Relaxed structures: Ge2Se3

In Ge2Se3, one Se atom in 21 (6-fold site) was replaced by P or Sb. All runs used one cell of 35 atoms, in which the atoms and the lattice relaxed.

Ge2Se3 (R-3m), relaxed in r2SCAN+rVV10:
{"group": "R-3m", "cell": {"a": 3.714, "c": 27.802}, "sites": [["Ge", "6c", 0, 0, 0.3952], ["Se", "3a", 0, 0, 0], ["Se", "6c", 0, 0, 0.2208]]}

Ge2Se3 (R-3m), relaxed in rVV10:
{"group": "R-3m", "cell": {"a": 3.835, "c": 27.529}, "sites": [["Ge", "6c", 0, 0, 0.3982], ["Se", "3a", 0, 0, 0], ["Se", "6c", 0, 0, 0.2162]]}

P substituting for Se (6-fold site) in Ge2Se3 (R-3m), 1 in 21, relaxed in r2SCAN+rVV10:
{"group": "R-3", "cell": {"a": 9.798, "c": 27.669}, "sites": [["Ge", "6c", 0, 0, 0.3955], ["Ge", "18f", 0.0452, 0.8172, 0.0586], ["Ge", "18f", 0.0499, 0.8112, 0.2709], ["P", "3a", 0, 0, 0], ["Se", "6c", 0, 0, 0.2196], ["Se", "18f", 0.0395, 0.8019, 0.4445], ["Se", "18f", 0.0469, 0.8095, 0.8881], ["Se", "18f", 0.0481, 0.8092, 0.6668]]}

P substituting for Se (6-fold site) in Ge2Se3 (R-3m), 1 in 21, relaxed in rVV10:
{"group": "R-3", "cell": {"a": 10.106, "c": 27.448}, "sites": [["Ge", "6c", 0, 0, 0.3981], ["Ge", "18f", 0.0451, 0.228, 0.0614], ["Ge", "18f", 0.0506, 0.2387, 0.2679], ["P", "3a", 0, 0, 0], ["Se", "6c", 0, 0, 0.2146], ["Se", "18f", 0.0378, 0.2367, 0.4489], ["Se", "18f", 0.0469, 0.237, 0.8838], ["Se", "18f", 0.0479, 0.2391, 0.6668]]}

Sb substituting for Se (6-fold site) in Ge2Se3 (R-3m), 1 in 21, relaxed in r2SCAN+rVV10:
{"group": "R-3", "cell": {"a": 9.846, "c": 28.1}, "sites": [["Ge", "6c", 0, 0, 0.3889], ["Ge", "18f", 0.0465, 0.2318, 0.0678], ["Ge", "18f", 0.05, 0.2364, 0.2734], ["Sb", "3a", 0, 0, 0], ["Se", "6c", 0, 0, 0.2215], ["Se", "18f", 0.0423, 0.2344, 0.4436], ["Se", "18f", 0.0479, 0.2398, 0.6671], ["Se", "18f", 0.0489, 0.2445, 0.8845]]}

Sb substituting for Se (6-fold site) in Ge2Se3 (R-3m), 1 in 21, relaxed in rVV10:
{"group": "R-3", "cell": {"a": 10.13, "c": 28.136}, "sites": [["Ge", "6c", 0, 0, 0.3879], ["Ge", "18f", 0.044, 0.2288, 0.0736], ["Ge", "18f", 0.0529, 0.2371, 0.2712], ["Sb", "3a", 0, 0, 0], ["Se", "6c", 0, 0, 0.2175], ["Se", "18f", 0.0402, 0.2302, 0.4469], ["Se", "18f", 0.0475, 0.245, 0.8789], ["Se", "18f", 0.0483, 0.241, 0.6676]]}
